Relaxed structures: Co3NiSe4S4

In Co3NiSe4S4, every Ni atom was replaced by Fe, Cu, Pd or Pt. Each began in the structure of Co3NiSe4S4, and the atoms and the lattice relaxed within its symmetry.

Co3FeSe4S4 (C2/m), spin-polarized, unstable to distortion according to a learned potential, relaxed in rVV10:
{"group": "C2/m", "cell": {"a": 10.317, "b": 6.775, "c": 7.865, "beta": 130.24}, "sites": [["Co", "2b", 0, 0.5, 0], ["Co", "4f", 0.25, 0.25, 0.5], ["Fe", "2a", 0, 0, 0], ["S", "8j", 0.0221, 0.2513, 0.8247], ["Se", "4i", 0.2021, 0.5, 0.6706], ["Se", "4i", 0.2041, 0, 0.6723]]}

Co3CuSe4S4 (C2/m), relaxed in rVV10:
{"group": "C2/m", "cell": {"a": 9.847, "b": 6.997, "c": 7.805, "beta": 128.03}, "sites": [["Co", "2b", 0, 0.5, 0], ["Co", "4f", 0.25, 0.25, 0.5], ["Cu", "2a", 0, 0, 0], ["S", "8j", 0.0157, 0.2505, 0.823], ["Se", "4i", 0.1665, 0.5, 0.6284], ["Se", "4i", 0.2024, 0, 0.6729]]}

Co3PdSe4S4 (C2/m), relaxed in rVV10:
{"group": "C2/m", "cell": {"a": 9.932, "b": 7.075, "c": 7.868, "beta": 129.04}, "sites": [["Co", "2b", 0, 0.5, 0], ["Co", "4f", 0.25, 0.25, 0.5], ["Pd", "2a", 0, 0, 0], ["S", "8j", 0.1999, 0.2635, 0.1763], ["Se", "4i", 0.0389, 0.5, 0.341], ["Se", "4i", 0.0412, 0, 0.3544]]}

Co3PtSe4S4 (C2/m), relaxed in rVV10:
{"group": "C2/m", "cell": {"a": 10.029, "b": 7.038, "c": 7.872, "beta": 128.79}, "sites": [["Co", "2b", 0, 0.5, 0], ["Co", "4f", 0.25, 0.25, 0.5], ["Pt", "2a", 0, 0, 0], ["S", "8j", 0.0213, 0.2618, 0.8198], ["Se", "4i", 0.1926, 0.5, 0.6527], ["Se", "4i", 0.2029, 0, 0.667]]}

Co3PtSe4S4 (C2/m), held on the lattice of Co3NiSe4S4, relaxed in r2SCAN+rVV10:
{"group": "C2/m", "cell": {"a": 9.872, "b": 6.754, "c": 7.618, "beta": 129.04}, "sites": [["Co", "2b", 0, 0.5, 0], ["Co", "4f", 0.25, 0.25, 0.5], ["Pt", "2a", 0, 0, 0], ["S", "8j", 0.2021, 0.2617, 0.1728], ["Se", "4i", 0.0379, 0.5, 0.3394], ["Se", "4i", 0.0412, 0, 0.3539]]}

Co3PtSe4S4 (C2/m), held on the lattice of Co3NiSe4S4, relaxed in rVV10:
{"group": "C2/m", "cell": {"a": 10.062, "b": 6.863, "c": 7.834, "beta": 129.65}, "sites": [["Co", "2b", 0, 0.5, 0], ["Co", "4f", 0.25, 0.25, 0.5], ["Pt", "2a", 0, 0, 0], ["S", "8j", 0.0247, 0.262, 0.8202], ["Se", "4i", 0.1901, 0.5, 0.6531], ["Se", "4i", 0.2016, 0, 0.6688]]}
